Relaxed structures: YB6

In YB6, one Y atom in 4 was replaced by Ca, Zr or La. All runs used one cell of 28 atoms, in which the atoms and the lattice relaxed.

Ca substituting for Y in YB6 (Pm-3m), 1 in 4, relaxed in r2SCAN (VASP):
{"group": "Im-3m", "cell": {"a": 8.198}, "sites": [["B", "48k", 0.0997, 0.25, 0.25], ["Ca", "2a", 0, 0, 0], ["Y", "6b", 0, 0, 0.5]]}

Ca substituting for Y in YB6 (Pm-3m), 1 in 4, relaxed in PBEsol (Quantum ESPRESSO):
{"group": "Im-3m", "cell": {"a": 8.172}, "sites": [["B", "48k", 0.0996, 0.25, 0.25], ["Ca", "2a", 0, 0, 0], ["Y", "6b", 0, 0, 0.5]]}

Zr substituting for Y in YB6 (Pm-3m), 1 in 4, relaxed in r2SCAN (VASP):
28
Lattice="-4.1095 -4.0842 4.0833 4.1095 4.0842 4.0833 -4.1082 4.0829 -4.0833" pbc="T T T"
B -4.923 2.145 -2.126
B -3.285 2.162 -2.142
B -6.061 2.052 -0.802
B -2.156 2.051 -0.798
Y -4.143 0.007 0.015
Zr -0.81 0.005 0.015
Y -3.927 4.088 0.015
B -6.061 2.052 0.832
B -2.156 2.051 0.827
B 0.824 1.933 1.941
B -0.814 1.948 1.957
B -6.062 -0.813 2.062
B -2.156 -0.808 2.061
B -6.061 0.822 2.062
B -2.155 0.818 2.061
B -1.952 3.272 2.05
B 1.954 3.277 2.052
B -1.952 4.906 2.05
B 1.955 4.902 2.052
B -3.286 -2.152 2.171
B -4.923 -2.136 2.156
B -4.923 2.145 2.156
B -3.285 2.162 2.171
B -1.952 2.041 3.281
B 1.953 2.044 3.285
Y -3.925 0.004 4.098
B -1.952 2.041 4.915
B 1.953 2.044 4.911

Zr substituting for Y in YB6 (Pm-3m), 1 in 4, relaxed in PBEsol (Quantum ESPRESSO):
28
Lattice="-4.0969 -4.0667 4.0672 4.0969 4.0667 4.0672 -4.0978 4.0677 -4.0672" pbc="T T T"
B -3.274 2.176 -2.156
B -4.909 2.159 -2.138
B -6.023 2.049 -0.8
B -2.17 2.042 -0.795
Y -4.158 0.007 0.015
Zr -0.845 0.006 0.015
Y -3.898 4.072 0.015
B -6.023 2.049 0.829
B -2.17 2.042 0.825
B -0.812 1.92 1.929
B 0.823 1.902 1.911
B -1.925 3.258 2.039
B 1.928 3.262 2.045
B -1.926 4.887 2.039
B 1.927 4.882 2.045
B -6.022 -0.808 2.057
B -2.169 -0.804 2.051
B -6.022 0.821 2.057
B -2.17 0.816 2.051
B -3.274 -2.165 2.185
B -4.909 -2.146 2.167
B -4.909 2.159 2.167
B -3.274 2.176 2.185
B -1.925 2.03 3.267
B 1.928 2.036 3.272
Y -3.898 0.005 4.082
B -1.925 2.03 4.896
B 1.928 2.036 4.892

La substituting for Y in YB6 (Pm-3m), 1 in 4, relaxed in r2SCAN (VASP):
{"group": "Im-3m", "cell": {"a": 8.213}, "sites": [["B", "48k", 0.0996, 0.2501, 0.2501], ["La", "2a", 0, 0, 0], ["Y", "6b", 0, 0, 0.5]]}

La substituting for Y in YB6 (Pm-3m), 1 in 4, relaxed in PBEsol (Quantum ESPRESSO):
{"group": "Im-3m", "cell": {"a": 8.181}, "sites": [["B", "48k", 0.0995, 0.25, 0.25], ["La", "2a", 0, 0, 0], ["Y", "6b", 0, 0, 0.5]]}
